Relaxed structures: Ir3CuCo2Al6

Films of Ir3CuCo2Al6 with (10-10) faces were cut to different thicknesses. Each has the bulk's composition, and bare surfaces. Indices refer to the conventional cell of the ordered crystal (P-3m1). On the cubic axes of the simpler crystal in which Co and Cu aren't told apart, (10-10) is of the type {211}. The in-plane lattice was held at the bulk's, and all atoms relaxed.

Ir3CuCo2Al6 (P-3m1), relaxed in PBE (VASP):
{"group": "P-3m1", "cell": {"a": 4.192, "c": 10.317}, "sites": [["Al", "2c", 0, 0, 0.2538], ["Al", "2d", "1/3", "2/3", 0.0859], ["Al", "2d", "1/3", "2/3", 0.5821], ["Co", "2d", "1/3", "2/3", 0.3367], ["Cu", "1a", 0, 0, 0], ["Ir", "1b", 0, 0, 0.5], ["Ir", "2d", "1/3", "2/3", 0.8297]]}

The (10-10) surface of Ir3CuCo2Al6 (P-3m1), 3.6 Å film, relaxed in PBE (VASP):
12
Lattice="4.1921 0 0 0 10.3173 0 0 0 15.4203" pbc="T T F"
Al 0 0.975 6.327
Co 0 3.504 6.63
Al 0 6.071 6.561
Ir 0 8.756 6.774
Cu 2.096 0 7.71
Al 2.096 2.641 7.657
Ir 2.096 5.159 7.71
Al 2.096 7.676 7.763
Ir 0 1.561 8.646
Co 0 6.814 8.791
Al 0 4.247 8.859
Al 0 9.342 9.093

The (10-10) surface of Ir3CuCo2Al6 (P-3m1), 7.3 Å film, relaxed in PBE (VASP):
24
Lattice="4.1921 0 0 0 10.3173 0 0 0 19.0509" pbc="T T F"
Al 0 1.165 6.307
Al 0 6.276 6.63
Co 0 3.691 6.658
Ir 0 8.905 6.745
Cu 2.096 0.154 7.465
Al 2.096 2.788 7.48
Ir 2.096 5.31 7.686
Al 2.096 7.873 7.728
Ir 0 1.751 8.774
Al 0 4.361 8.957
Co 0 6.971 9.029
Al 0 9.477 9.084
Al 2.096 0.841 9.967
Co 2.096 3.346 10.022
Al 2.096 5.956 10.094
Ir 2.096 8.566 10.277
Al 0 2.444 11.322
Ir 0 5.008 11.365
Al 0 7.53 11.571
Cu 0 10.163 11.586
Ir 2.096 1.412 12.306
Al 2.096 4.041 12.421
Co 2.096 6.626 12.393
Al 2.096 9.153 12.744

The (10-10) surface of Ir3CuCo2Al6 (P-3m1), 10.9 Å film, relaxed in PBE (VASP):
36
Lattice="4.1921 0 0 0 10.3173 0 0 0 22.6814" pbc="T T F"
Al 0 1.234 6.288
Co 0 3.756 6.631
Al 0 6.338 6.613
Ir 0 8.956 6.688
Cu 2.096 0.234 7.46
Al 2.096 2.882 7.473
Ir 2.096 5.403 7.702
Al 2.096 7.944 7.676
Ir 0 1.859 8.764
Al 0 4.452 8.905
Co 0 7.03 9.037
Al 0 9.567 8.987
Al 2.096 0.972 9.951
Co 2.096 3.494 10.078
Al 2.096 6.085 10.13
Ir 2.096 8.678 10.249
Al 0 2.607 11.221
Cu 0 0 11.341
Ir 0 5.159 11.341
Al 0 7.71 11.461
Ir 2.096 1.639 12.433
Al 2.096 4.233 12.551
Co 2.096 6.823 12.604
Al 2.096 9.345 12.73
Co 0 3.287 13.645
Al 0 0.751 13.695
Al 0 5.865 13.776
Ir 0 8.458 13.918
Al 2.096 2.373 15.005
Ir 2.096 4.914 14.98
Al 2.096 7.435 15.208
Cu 2.096 10.084 15.222
Ir 0 1.362 15.994
Al 0 3.98 16.068
Co 0 6.561 16.051
Al 0 9.084 16.394
